Relaxed structures: KSrGeO3F

In KSrGeO3F, every Sr atom was replaced by Cd or Ba. Each began in the structure of KSrGeO3F, and the atoms and the lattice relaxed within its symmetry.

KSrGeO3F (P-6m2), unstable to distortion according to a learned potential, relaxed in r2SCAN (VASP):
{"group": "P-6m2", "cell": {"a": 5.797, "c": 4.607}, "sites": [["F", "1c", "1/3", "2/3", 0], ["Ge", "1b", 0, 0, 0.5], ["K", "1e", "2/3", "1/3", 0], ["O", "3k", 0.3371, 0.1686, 0.5], ["Sr", "1d", "1/3", "2/3", 0.5]]}

KSrGeO3F (P-6m2), unstable to distortion according to a learned potential, relaxed in PBEsol (Quantum ESPRESSO):
{"group": "P-6m2", "cell": {"a": 5.779, "c": 4.567}, "sites": [["F", "1c", "1/3", "2/3", 0], ["Ge", "1b", 0, 0, 0.5], ["K", "1e", "2/3", "1/3", 0], ["O", "3k", 0.3386, 0.1693, 0.5], ["Sr", "1d", "1/3", "2/3", 0.5]]}

KSrGeO3F (P-6m2), unstable to distortion according to a learned potential, relaxed in LAK (VASP):
{"group": "P-6m2", "cell": {"a": 5.822, "c": 4.61}, "sites": [["F", "1c", "1/3", "2/3", 0], ["Ge", "1b", 0, 0, 0.5], ["K", "1e", "2/3", "1/3", 0], ["O", "3k", 0.3408, 0.1704, 0.5], ["Sr", "1d", "1/3", "2/3", 0.5]]}

KCdGeO3F (P-6m2), unstable to distortion according to a learned potential, relaxed in PBEsol (Quantum ESPRESSO):
{"group": "P-6m2", "cell": {"a": 5.69, "c": 4.247}, "sites": [["Cd", "1d", "1/3", "2/3", 0.5], ["F", "1c", "1/3", "2/3", 0], ["Ge", "1b", 0, 0, 0.5], ["K", "1e", "2/3", "1/3", 0], ["O", "3k", 0.3426, 0.1713, 0.5]]}

KCdGeO3F (P-6m2), unstable to distortion according to a learned potential, relaxed in LAK (VASP):
{"group": "P-6m2", "cell": {"a": 5.757, "c": 4.284}, "sites": [["Cd", "1d", "1/3", "2/3", 0.5], ["F", "1c", "1/3", "2/3", 0], ["Ge", "1b", 0, 0, 0.5], ["K", "1e", "2/3", "1/3", 0], ["O", "3k", 0.3433, 0.1716, 0.5]]}

KBaGeO3F (P-6m2), unstable to distortion according to a learned potential, relaxed in PBEsol (Quantum ESPRESSO):
{"group": "P-6m2", "cell": {"a": 5.914, "c": 4.86}, "sites": [["Ba", "1d", "1/3", "2/3", 0.5], ["F", "1c", "1/3", "2/3", 0], ["Ge", "1b", 0, 0, 0.5], ["K", "1e", "2/3", "1/3", 0], ["O", "3k", 0.332, 0.166, 0.5]]}

KBaGeO3F (P-6m2), unstable to distortion according to a learned potential, relaxed in LAK (VASP):
{"group": "P-6m2", "cell": {"a": 5.976, "c": 4.873}, "sites": [["Ba", "1d", "1/3", "2/3", 0.5], ["F", "1c", "1/3", "2/3", 0], ["Ge", "1b", 0, 0, 0.5], ["K", "1e", "2/3", "1/3", 0], ["O", "3k", 0.3334, 0.1667, 0.5]]}

KCdGeO3F (P-6m2), held on the lattice of KSrGeO3F, relaxed in r2SCAN (VASP):
{"group": "P-6m2", "cell": {"a": 5.797, "c": 4.608}, "sites": [["Cd", "1d", "1/3", "2/3", 0.5], ["F", "1c", "1/3", "2/3", 0], ["Ge", "1b", 0, 0, 0.5], ["K", "1e", "2/3", "1/3", 0], ["O", "3k", 0.3376, 0.1688, 0.5]]}

KCdGeO3F (P-6m2), held on the lattice of KSrGeO3F, relaxed in PBEsol (Quantum ESPRESSO):
{"group": "P-6m2", "cell": {"a": 5.779, "c": 4.567}, "sites": [["Cd", "1d", "1/3", "2/3", 0.5], ["F", "1c", "1/3", "2/3", 0], ["Ge", "1b", 0, 0, 0.5], ["K", "1e", "2/3", "1/3", 0], ["O", "3k", 0.3391, 0.1696, 0.5]]}

KCdGeO3F (P-6m2), held on the lattice of KSrGeO3F, relaxed in LAK (VASP):
{"group": "P-6m2", "cell": {"a": 5.822, "c": 4.61}, "sites": [["Cd", "1d", "1/3", "2/3", 0.5], ["F", "1c", "1/3", "2/3", 0], ["Ge", "1b", 0, 0, 0.5], ["K", "1e", "2/3", "1/3", 0], ["O", "3k", 0.3412, 0.1706, 0.5]]}
